Relaxed structures: Ga2AlB2As5

In Ga2AlB2As5, every Al atom was replaced by In or Sb. Each began in the structure of Ga2AlB2As5, and the atoms and the lattice relaxed within its symmetry.

Ga2AlB2As5 (Imm2), relaxed in PBEsol (VASP):
{"group": "Imm2", "cell": {"a": 3.723, "b": 19.092, "c": 5.264}, "sites": [["Al", "2a", 0, 0, 0.9942], ["As", "2b", 0, 0.5, 0.2121], ["As", "4d", 0, 0.1141, 0.2151], ["As", "4d", 0, 0.2877, 0.2912], ["B", "4d", 0, 0.2082, 0.0134], ["Ga", "4d", 0, 0.3876, 0.0012]]}

Ga2InB2As5 (Imm2), relaxed in r2SCAN (VASP):
{"group": "Imm2", "cell": {"a": 3.784, "b": 19.52, "c": 5.329}, "sites": [["As", "2a", 0, 0, 0.1791], ["As", "4d", 0, 0.2118, 0.2932], ["As", "4d", 0, 0.3802, 0.224], ["B", "4d", 0, 0.2898, 0.0167], ["Ga", "4d", 0, 0.1143, 0.0008], ["In", "2b", 0, 0.5, 0.9994]]}

Ga2InB2As5 (Imm2), relaxed in PBEsol (VASP):
{"group": "Imm2", "cell": {"a": 3.756, "b": 19.518, "c": 5.306}, "sites": [["As", "2a", 0, 0, 0.1761], ["As", "4d", 0, 0.2124, 0.2951], ["As", "4d", 0, 0.3798, 0.222], ["B", "4d", 0, 0.2894, 0.015], ["Ga", "4d", 0, 0.1149, 0.0029], ["In", "2b", 0, 0.5, 0.0021]]}

Ga2SbB2As5 (Imm2), relaxed in PBEsol (VASP):
{"group": "Imm2", "cell": {"a": 3.663, "b": 21.092, "c": 5.028}, "sites": [["As", "2a", 0, 0, 0.1692], ["As", "4d", 0, 0.2135, 0.2887], ["As", "4d", 0, 0.3738, 0.1995], ["B", "4d", 0, 0.286, 0.0127], ["Ga", "4d", 0, 0.1168, 0.0105], ["Sb", "2b", 0, 0.5, 0.0564]]}

Ga2SbB2As5 (Cm), held on the lattice of Ga2AlB2As5, relaxed in r2SCAN (VASP):
{"group": "Cm", "cell": {"a": 6.469, "b": 19.095, "c": 3.74, "beta": 125.31}, "sites": [["As", "2a", 0.4467, 0.5, 0.6815], ["As", "4b", 0.305, 0.2878, 0.7373], ["As", "4b", 0.3809, 0.1243, 0.8324], ["B", "4b", 0.0907, 0.2863, 0.0215], ["Ga", "4b", 0.0944, 0.1141, 0.0428], ["Sb", "2a", 0.0682, 0.5, 0.8023]]}

Ga2SbB2As5 (Cm), held on the lattice of Ga2AlB2As5, relaxed in PBEsol (VASP):
{"group": "Cm", "cell": {"a": 6.447, "b": 19.094, "c": 3.725, "beta": 125.28}, "sites": [["As", "2a", 0.4559, 0.5, 0.6578], ["As", "4b", 0.3036, 0.287, 0.7393], ["As", "4b", 0.3837, 0.123, 0.8453], ["B", "4b", 0.092, 0.2865, 0.0261], ["Ga", "4b", 0.0887, 0.1129, 0.0504], ["Sb", "2a", 0.0654, 0.5, 0.7719]]}
